Relaxed structures: RbK2I3

In RbK2I3, one K atom in 10 was replaced by Sr, Cs or Ba. All runs used one cell of 30 atoms, in which the atoms and the lattice relaxed.

RbK2I3 (Immm), relaxed in r2SCAN (our DFT code):
{"group": "Immm", "cell": {"a": 5.082, "b": 7.212, "c": 15.275}, "sites": [["I", "2d", 0, 0.5, 0], ["I", "4j", 0, 0.5, 0.3268], ["K", "4i", 0, 0, 0.3343], ["Rb", "2a", 0, 0, 0]]}

Sr substituting for K in RbK2I3 (Immm), 1 in 10, relaxed in r2SCAN (our DFT code):
30
Lattice="-7.6328 -3.6319 -7.6374 -7.6328 -3.6319 7.6374 -10.1322 7.1692 0" pbc="T T T"
K -15.209 -0.042 -5.171
K -10.159 -0.038 -5.076
I -10.156 -3.655 -4.967
I -15.225 3.547 -5.017
I -12.733 -0.028 -2.665
I -7.585 -0.048 -2.665
I -17.705 -0.291 -2.635
K -12.693 -3.636 -2.522
K -17.737 3.516 -2.522
K -12.714 3.577 -2.522
I -15.411 -3.649 -0.146
Rb -10.159 -0.038 -0.052
I -10.149 -3.65 -0.008
Rb -20.303 -0.075 -0.006
Rb -0.015 -0.001 -0.006
I -15.225 3.547 0.032
I -10.169 3.574 -0.008
Rb -15.189 -0.048 0.066
Rb -5.129 -0.028 0.066
K -12.742 -3.665 2.467
K -17.776 3.525 2.544
K -12.674 3.568 2.544
I -17.795 -0.053 2.67
I -12.564 -0.054 2.769
I -7.754 -0.022 2.769
I -10.246 -3.416 5.002
I -15.225 3.547 4.994
K -15.258 -0.072 5.116
Sr -10.159 -0.038 5.098
I -12.54 -0.059 7.491

Sr substituting for K in RbK2I3 (Immm), 1 in 10, relaxed in PBEsol (our DFT code) (doubtful: it relaxed to a cell whose proportions differ from the given one's by over 8%):
30
Lattice="-7.5593 -3.5949 -7.5581 -7.5593 -3.5949 7.5581 -10.0351 7.0971 0" pbc="T T T"
K -15.069 -0.043 -5.116
K -10.061 -0.037 -5.014
I -15.079 3.511 -4.968
I -10.055 -3.61 -4.924
I -17.527 -0.311 -2.596
I -7.506 -0.052 -2.631
I -12.617 -0.022 -2.631
K -12.568 -3.599 -2.501
K -17.563 3.482 -2.497
K -12.595 3.541 -2.497
I -15.278 -3.613 -0.157
Rb -10.061 -0.037 -0.061
I -10.044 -3.611 -0.013
Rb -20.111 -0.071 -0.007
Rb -0.012 -0.003 -0.007
I -15.079 3.511 0.041
I -10.079 3.536 -0.013
Rb -15.046 -0.048 0.069
Rb -5.077 -0.026 0.069
K -12.613 -3.627 2.442
K -17.607 3.486 2.525
K -12.551 3.537 2.525
I -17.627 -0.06 2.634
I -12.429 -0.052 2.739
I -7.694 -0.022 2.739
I -15.079 3.511 4.946
I -10.155 -3.359 4.962
Sr -10.061 -0.037 5.041
K -15.115 -0.07 5.057
I -12.404 -0.056 7.401

Sr substituting for K in RbK2I3 (Immm), 1 in 10, relaxed in HSE06 (VASP):
30
Lattice="-7.703 -3.6601 -7.7137 -7.703 -3.6601 7.7137 -10.2475 7.2713 0" pbc="T T T"
K -15.382 -0.013 -5.196
K -10.261 -0.02 -5.119
I -15.385 3.616 -5.051
I -10.246 -3.683 -5.021
I -17.906 -0.303 -2.653
I -12.863 -0.004 -2.685
I -7.66 -0.035 -2.685
K -12.807 -3.664 -2.558
K -17.932 3.615 -2.55
K -12.838 3.617 -2.55
I -15.578 -3.668 -0.176
Rb -10.261 -0.02 -0.058
I -10.25 -3.671 -0.011
Rb -20.524 -0.032 0.001
I -15.385 3.616 0.019
I -10.273 3.632 -0.011
Rb -10.246 7.264 0.001
Rb -15.359 -0.022 0.059
Rb -5.164 -0.017 0.059
K -12.844 -3.686 2.517
K -17.952 3.591 2.569
K -12.819 3.641 2.569
I -17.98 -0.016 2.693
I -12.671 -0.029 2.804
I -7.852 -0.011 2.804
I -15.385 3.616 5.045
I -10.319 -3.396 5.061
Sr -10.261 -0.02 5.141
K -15.419 -0.035 5.155
I -12.648 -0.031 7.538

Cs substituting for K in RbK2I3 (Immm), 1 in 10, relaxed in r2SCAN (our DFT code):
30
Lattice="-7.6799 -3.6257 -7.6878 -7.6799 -3.6257 7.6878 -10.241 7.2539 0" pbc="T T T"
Rb -17.888 3.606 -7.667
I -12.934 0.015 -7.569
K -15.411 0.008 -5.098
K -10.24 0.001 -5.119
I -10.229 -3.597 -5.045
I -15.361 3.628 -5.004
I -12.811 -0.045 -2.655
I -7.67 0.047 -2.655
I -17.985 0.182 -2.673
K -7.685 -3.533 -2.55
K -12.796 3.535 -2.55
K -12.764 -3.639 -2.55
I -10.224 -3.611 0.013
Rb -20.514 0.024 0.021
Rb -15.417 0.001 -0.05
Rb -10.24 0.001 -0.003
Rb -5.063 0.001 -0.05
I -15.361 3.628 -0.023
I -10.257 3.613 0.013
I -15.227 -3.639 0.119
K -17.885 3.597 2.519
K -12.837 3.658 2.519
K -12.749 -3.631 2.59
I -17.931 -0.027 2.643
I -12.923 0.021 2.555
I -7.557 -0.019 2.555
I -10.176 -3.806 5.015
I -15.361 3.628 5.024
K -15.396 0.016 5.138
Cs -10.24 0.001 5.162

Cs substituting for K in RbK2I3 (Immm), 1 in 10, relaxed in PBEsol (our DFT code) (doubtful: it relaxed to a cell whose proportions differ from the given one's by over 8%):
30
Lattice="-7.578 -3.578 -7.5845 -7.578 -3.578 7.5845 -10.1035 7.1549 0" pbc="T T T"
Rb -17.649 3.556 -7.564
I -12.754 0.012 -7.473
K -10.104 0 -5.052
I -10.094 -3.552 -4.979
K -15.204 0.004 -5.031
I -15.156 3.577 -4.94
I -12.639 -0.047 -2.617
I -7.568 0.046 -2.617
I -17.745 0.169 -2.633
K -12.597 -3.593 -2.515
K -7.584 -3.49 -2.516
K -12.624 3.489 -2.516
I -10.089 -3.564 0.013
Rb -20.24 0.02 0.021
Rb -15.209 -0.001 -0.047
Rb -10.104 0 -0.003
Rb -4.998 0 -0.047
I -15.156 3.577 -0.023
I -10.118 3.563 0.013
I -15.032 -3.591 0.112
I -12.746 0.018 2.522
I -7.462 -0.019 2.522
K -17.647 3.548 2.486
K -12.664 3.606 2.486
K -12.582 -3.583 2.554
I -17.691 -0.027 2.605
I -10.041 -3.748 4.952
I -15.156 3.577 4.96
K -15.188 0.014 5.069
Cs -10.104 0 5.09

Cs substituting for K in RbK2I3 (Immm), 1 in 10, relaxed in HSE06 (VASP):
30
Lattice="-7.7252 -3.6348 -7.7267 -7.7252 -3.6348 7.7267 -10.3249 7.3218 0" pbc="T T T"
Rb -18.02 3.664 -7.708
I -13.011 0.041 -7.617
I -10.292 -3.601 -5.074
K -15.506 0.04 -5.129
K -10.31 0.021 -5.138
I -15.473 3.682 -5.04
I -12.898 -0.013 -2.664
I -7.722 0.055 -2.664
I -18.094 0.205 -2.68
K -12.845 -3.635 -2.568
K -7.727 -3.554 -2.567
K -12.894 3.595 -2.567
I -10.287 -3.614 0.012
Rb -15.512 0.033 -0.04
Rb -10.31 0.021 -0.004
Rb -5.109 0.009 -0.04
Rb -20.65 0.065 0.018
I -15.473 3.682 -0.016
I -10.333 3.656 0.012
I -15.334 -3.634 0.109
K -18.018 3.656 2.539
K -12.927 3.707 2.539
K -12.839 -3.633 2.597
I -13.002 0.046 2.572
I -7.618 -0.004 2.572
I -18.054 0.008 2.653
I -10.252 -3.798 5.046
I -15.473 3.682 5.054
K -15.501 0.042 5.159
Cs -10.31 0.021 5.183

Ba substituting for K in RbK2I3 (Immm), 1 in 10, relaxed in r2SCAN (our DFT code):
30
Lattice="-7.6267 -3.6148 -7.6397 -7.6267 -3.6148 7.6397 -10.1538 7.1976 0" pbc="T T T"
Rb -17.77 3.568 -7.628
K -15.238 0.002 -5.13
K -10.163 -0.013 -5.082
I -10.161 -3.606 -4.993
I -15.24 3.586 -4.984
I -12.728 -0.028 -2.656
I -7.598 0.002 -2.656
I -17.778 -0.088 -2.645
K -12.675 -3.621 -2.527
K -7.625 -3.601 -2.525
K -12.701 3.576 -2.525
I -15.284 -3.621 -0.039
I -10.16 -3.609 0.009
Rb -20.337 -0.011 0.012
Rb -15.235 -0.007 0.019
Rb -10.163 -0.013 -0.039
Rb -5.091 -0.018 0.019
I -15.24 3.586 -0.001
I -10.166 3.584 0.009
K -12.714 -3.642 2.51
K -17.767 3.559 2.519
K -12.713 3.613 2.519
I -17.792 -0.035 2.646
I -12.672 -0.021 2.677
I -7.653 -0.005 2.677
I -10.174 -3.553 4.995
I -15.24 3.586 4.992
K -15.278 -0.019 5.112
Ba -10.163 -0.013 5.115
I -12.669 -0.019 7.601

Ba substituting for K in RbK2I3 (Immm), 1 in 10, relaxed in PBEsol (our DFT code) (doubtful: it relaxed to a cell whose proportions differ from the given one's by over 8%):
30
Lattice="-7.5283 -3.5709 -7.5319 -7.5283 -3.5709 7.5319 -10.0134 7.0901 0" pbc="T T T"
K -15.038 -0.01 -5.064
K -10.028 -0.021 -5.003
I -10.025 -3.567 -4.92
I -15.035 3.524 -4.928
I -17.534 -0.117 -2.601
I -12.567 -0.039 -2.612
I -7.489 -0.002 -2.612
K -12.512 -3.582 -2.489
K -7.519 -3.558 -2.491
K -12.537 3.517 -2.491
I -15.101 -3.583 -0.049
I -10.02 -3.569 0.004
Rb -20.062 -0.028 0.008
Rb -15.032 -0.019 0.027
Rb -10.028 -0.021 -0.043
Rb -5.024 -0.022 0.027
I -15.035 3.524 0.003
I -10.036 3.528 0.004
Rb -10.007 7.077 0.008
K -12.547 -3.602 2.468
K -17.531 3.495 2.488
K -12.538 3.553 2.488
I -17.559 -0.045 2.611
I -12.494 -0.035 2.641
I -7.562 -0.006 2.641
I -10.05 -3.495 4.931
I -15.035 3.524 4.926
K -15.072 -0.031 5.043
Ba -10.028 -0.021 5.037
I -12.483 -0.029 7.483

Ba substituting for K in RbK2I3 (Immm), 1 in 10, relaxed in HSE06 (VASP):
30
Lattice="-7.668 -3.625 -7.674 -7.668 -3.625 7.674 -10.2286 7.2595 0" pbc="T T T"
Rb -17.887 3.621 -7.662
K -15.333 0.027 -5.15
K -10.226 0.004 -5.097
I -10.217 -3.612 -5.019
I -15.34 3.634 -5.013
I -12.809 -0.008 -2.662
I -7.643 0.016 -2.662
I -17.888 -0.087 -2.648
K -12.75 -3.622 -2.544
K -7.665 -3.608 -2.541
K -12.787 3.616 -2.541
I -15.394 -3.615 -0.054
I -10.218 -3.616 0.005
Rb -20.461 0.021 0.012
Rb -15.327 0.019 0.023
Rb -10.226 0.004 -0.043
Rb -5.125 -0.011 0.023
I -15.34 3.634 0
I -10.234 3.623 0.005
K -12.786 -3.644 2.525
K -17.885 3.61 2.535
K -12.795 3.657 2.535
I -17.903 -0.005 2.655
I -12.732 -0.003 2.696
I -7.719 0.011 2.696
I -10.232 -3.53 5.026
I -15.34 3.634 5.017
K -15.37 0.005 5.13
Ba -10.226 0.004 5.133
I -12.726 -0.002 7.62
